Relaxed structures: AlP

Films of AlP with (11-20) faces were cut to different thicknesses. Each has the bulk's composition, and bare surfaces. The in-plane lattice was held at the bulk's, and all atoms relaxed.

The (11-20) surface of AlP (P63mc), 11.6 Å film, relaxed in PBEsol (VASP):
24
Lattice="6.3388 0 0 0 6.6889 0 0 0 22.6547" pbc="T T F"
P 5.555 1.22 6.326
P 2.386 5.469 6.326
Al 3.397 0.741 6.975
Al 0.228 5.948 6.975
Al 6.272 2.2 8.344
Al 3.103 4.489 8.344
P 2.329 2.239 8.43
P 5.498 4.45 8.43
P 5.499 1.118 10.329
P 2.329 5.571 10.329
Al 3.114 1.125 10.389
Al 6.283 5.564 10.389
P 2.329 2.227 12.325
Al 6.283 2.219 12.266
Al 3.114 4.47 12.266
P 5.499 4.462 12.325
P 5.498 1.106 14.224
P 2.329 5.583 14.224
Al 3.103 1.144 14.311
Al 6.272 5.545 14.311
Al 0.228 2.603 15.68
Al 3.397 4.086 15.68
P 2.386 2.124 16.329
P 5.555 4.565 16.329
